Relaxed structures: HfZrNbS6

Shear strain was applied to HfZrNbS6 between [1-100] and [11-20]. The strain is the decrease of the right angle between them, in hundredths of a radian. Only the atoms relaxed in the strained cells.

HfZrNbS6 (P3m1), +1.2% shear strain between [1-100] and [11-20], relaxed in PBE+D3(BJ) (VASP):
9
Lattice="3.0592 1.7784 0 -3.038 1.7418 0 0 0 17.1665" pbc="T T T"
Zr 0.021 3.519 0.033
S -1.006 1.76 1.549
S 1.027 1.76 4.253
Nb 0 0 5.717
S -1.006 1.761 7.182
S 1.027 1.761 9.925
Hf 0 0.001 11.417
S -1.006 1.761 12.904
S 1.027 1.758 15.686

HfZrNbS6 (P3m1), +2.4% shear strain between [1-100] and [11-20], relaxed in PBE+D3(BJ) (VASP):
9
Lattice="3.0697 1.7967 0 -3.0275 1.7235 0 0 0 17.1665" pbc="T T T"
Zr 0.042 3.519 0.033
S -0.995 1.759 1.549
S 1.037 1.76 4.252
Nb 0 0 5.717
S -0.995 1.761 7.182
S 1.037 1.762 9.925
Hf 0 0.001 11.417
S -0.995 1.762 12.904
S 1.038 1.756 15.686

HfZrNbS6 (P3m1), +3.6% shear strain between [1-100] and [11-20], relaxed in PBE+D3(BJ) (VASP):
9
Lattice="3.0803 1.815 0 -3.0169 1.7052 0 0 0 17.1665" pbc="T T T"
Zr 0.063 3.517 0.033
S -0.985 1.758 1.549
S 1.048 1.76 4.252
Nb 0 0.001 5.717
S -0.985 1.762 7.182
S 1.048 1.763 9.925
Hf 0 0.002 11.417
S -0.985 1.763 12.904
S 1.048 1.754 15.686
